Relaxed structures: Y3Pd2Sn3

In Y3Pd2Sn3, one Pd atom in 6 was replaced by Co, Cd or Pt. All runs used one cell of 24 atoms, in which the atoms and the lattice relaxed.

Y3Pd2Sn3 (P31m), relaxed in r2SCAN:
{"group": "P31m", "cell": {"a": 7.635, "c": 3.727}, "sites": [["Pd", "2b", "1/3", "2/3", 0.4996], ["Sn", "3c", 0, 0.2532, 0.5001], ["Y", "3c", 0, 0.6014, 0.0002]]}

Y3Pd2Sn3 (P31m), relaxed in PBEsol:
{"group": "P31m", "cell": {"a": 7.569, "c": 3.663}, "sites": [["Pd", "2b", "1/3", "2/3", 0.5005], ["Sn", "3c", 0, 0.7503, 0.4999], ["Y", "3c", 0, 0.401, 0.9998]]}

Y3Pd2Sn3 (P31m), relaxed in HSE06:
{"group": "P31m", "cell": {"a": 7.645, "c": 3.701}, "sites": [["Pd", "2b", "1/3", "2/3", 0.4995], ["Sn", "3c", 0, 0.2522, 0.5001], ["Y", "3c", 0, 0.6016, 0.0002]]}

Co substituting for Pd in Y3Pd2Sn3 (P31m), 1 in 6, relaxed in r2SCAN:
{"group": "R3", "cell": {"a": 13.149, "c": 11.174}, "sites": [["Co", "3a", 0, 0, 0.1681], ["Pd", "3a", 0, 0, 0.5036], ["Pd", "3a", 0, 0, 0.8273], ["Pd", "9b", 0, 0.3337, 0.1668], ["Sn", "9b", 0.0817, 0.582, 0.497], ["Sn", "9b", 0.0823, 0.5817, 0.1703], ["Sn", "9b", 0.0841, 0.8418, 0.1665], ["Y", "9b", 0.1925, 0.0642, 0.0013], ["Y", "9b", 0.1959, 0.0671, 0.3323], ["Y", "9b", 0.1984, 0.463, 0.3328]]}

Co substituting for Pd in Y3Pd2Sn3 (P31m), 1 in 6, relaxed in PBEsol:
{"group": "R3", "cell": {"a": 13.033, "c": 10.978}, "sites": [["Co", "3a", 0, 0, 0.1677], ["Pd", "3a", 0, 0, 0.5062], ["Pd", "3a", 0, 0, 0.8256], ["Pd", "9b", 0.0002, 0.3334, 0.1668], ["Sn", "9b", 0.0804, 0.5829, 0.4972], ["Sn", "9b", 0.0816, 0.5833, 0.1709], ["Sn", "9b", 0.0827, 0.8375, 0.1656], ["Y", "9b", 0.1912, 0.062, 0.0014], ["Y", "9b", 0.1935, 0.0641, 0.3318], ["Y", "9b", 0.1968, 0.463, 0.3332]]}

Co substituting for Pd in Y3Pd2Sn3 (P31m), 1 in 6, relaxed in HSE06:
{"group": "R3", "cell": {"a": 13.159, "c": 11.069}, "sites": [["Co", "3a", 0, 0, 0.1675], ["Pd", "3a", 0, 0, 0.505], ["Pd", "3a", 0, 0, 0.8263], ["Pd", "9b", 0.0001, 0.3336, 0.1668], ["Sn", "9b", 0.0802, 0.5826, 0.4961], ["Sn", "9b", 0.0817, 0.5826, 0.1722], ["Sn", "9b", 0.0834, 0.8381, 0.1656], ["Y", "9b", 0.1905, 0.0623, 0.002], ["Y", "9b", 0.1935, 0.065, 0.3312], ["Y", "9b", 0.1973, 0.4624, 0.3332]]}

Cd substituting for Pd in Y3Pd2Sn3 (P31m), 1 in 6, relaxed in r2SCAN (doubtful: the cells may differ in a second way, such as a distortion that only some of them made, so their differences needn't come from the stated change):
{"group": "R3", "cell": {"a": 13.672, "c": 10.994}, "sites": [["Cd", "3a", 0, 0, 0.1461], ["Pd", "3a", 0, 0, 0.4811], ["Pd", "3a", 0, 0, 0.8659], ["Pd", "9b", 0.0005, 0.3334, 0.5], ["Sn", "9b", 0.0956, 0.5667, 0.8495], ["Sn", "9b", 0.0982, 0.8709, 0.8426], ["Sn", "9b", 0.0986, 0.5668, 0.1448], ["Y", "9b", 0.1947, 0.0839, 0.6642], ["Y", "9b", 0.2072, 0.4402, 0.0022], ["Y", "9b", 0.2079, 0.4351, 0.6657]]}

Cd substituting for Pd in Y3Pd2Sn3 (P31m), 1 in 6, relaxed in PBEsol (doubtful: this method may have relaxed the cell to another structure than the given one):
{"group": "R3", "cell": {"a": 13.241, "c": 10.966}, "sites": [["Cd", "3a", 0, 0, 0.1515], ["Pd", "3a", 0, 0, 0.4857], ["Pd", "3a", 0, 0, 0.8601], ["Pd", "9b", 0.0009, 0.3353, 0.1665], ["Sn", "9b", 0.0793, 0.5825, 0.8364], ["Sn", "9b", 0.0828, 0.8364, 0.4898], ["Sn", "9b", 0.0832, 0.8412, 0.8422], ["Y", "9b", 0.1912, 0.0653, 0.6669], ["Y", "9b", 0.193, 0.4468, 0.6652], ["Y", "9b", 0.196, 0.4586, 0.0006]]}

Cd substituting for Pd in Y3Pd2Sn3 (P31m), 1 in 6, relaxed in HSE06 (doubtful: the cells may differ in a second way, such as a distortion that only some of them made, so their differences needn't come from the stated change):
{"group": "R3", "cell": {"a": 13.693, "c": 10.97}, "sites": [["Cd", "3a", 0, 0, 0.4809], ["Pd", "3a", 0, 0, 0.2], ["Pd", "3a", 0, 0, 0.8119], ["Pd", "9b", 0.0004, 0.3334, 0.8332], ["Sn", "9b", 0.0964, 0.5656, 0.1855], ["Sn", "9b", 0.0994, 0.5656, 0.4759], ["Sn", "9b", 0.0995, 0.8733, 0.176], ["Y", "9b", 0.1943, 0.0849, 0.9972], ["Y", "9b", 0.2079, 0.4378, 0.3358], ["Y", "9b", 0.2099, 0.4343, 0.9989]]}

Pt substituting for Pd in Y3Pd2Sn3 (P31m), 1 in 6, relaxed in r2SCAN:
{"group": "R3", "cell": {"a": 13.224, "c": 11.177}, "sites": [["Pd", "3a", 0, 0, 0.5028], ["Pd", "3a", 0, 0, 0.832], ["Pd", "9b", 0.0004, 0.3336, 0.1669], ["Pt", "3a", 0, 0, 0.1659], ["Sn", "9b", 0.0823, 0.5818, 0.8319], ["Sn", "9b", 0.0839, 0.5815, 0.4999], ["Sn", "9b", 0.0848, 0.8364, 0.5014], ["Y", "9b", 0.1978, 0.0668, 0.3317], ["Y", "9b", 0.199, 0.0672, 0.0009], ["Y", "9b", 0.2002, 0.465, 0.3338]]}

Pt substituting for Pd in Y3Pd2Sn3 (P31m), 1 in 6, relaxed in PBEsol:
{"group": "R3", "cell": {"a": 13.11, "c": 10.987}, "sites": [["Pd", "3a", 0, 0, 0.5025], ["Pd", "3a", 0, 0, 0.8324], ["Pd", "9b", 0.0004, 0.3336, 0.1668], ["Pt", "3a", 0, 0, 0.1657], ["Sn", "9b", 0.0809, 0.5831, 0.832], ["Sn", "9b", 0.0827, 0.583, 0.4999], ["Sn", "9b", 0.0835, 0.8336, 0.5012], ["Y", "9b", 0.1971, 0.0649, 0.3318], ["Y", "9b", 0.1983, 0.0653, 0.0009], ["Y", "9b", 0.1991, 0.4662, 0.3338]]}

Pt substituting for Pd in Y3Pd2Sn3 (P31m), 1 in 6, relaxed in HSE06:
{"group": "R3", "cell": {"a": 13.233, "c": 11.107}, "sites": [["Pd", "3a", 0, 0, 0.1649], ["Pd", "3a", 0, 0, 0.8364], ["Pd", "9b", 0.0005, 0.3336, 0.5002], ["Pt", "3a", 0, 0, 0.4993], ["Sn", "9b", 0.0824, 0.5826, 0.165], ["Sn", "9b", 0.083, 0.582, 0.8328], ["Sn", "9b", 0.0843, 0.8353, 0.8354], ["Y", "9b", 0.1976, 0.0664, 0.6652], ["Y", "9b", 0.1984, 0.0665, 0.334], ["Y", "9b", 0.1998, 0.4647, 0.6672]]}
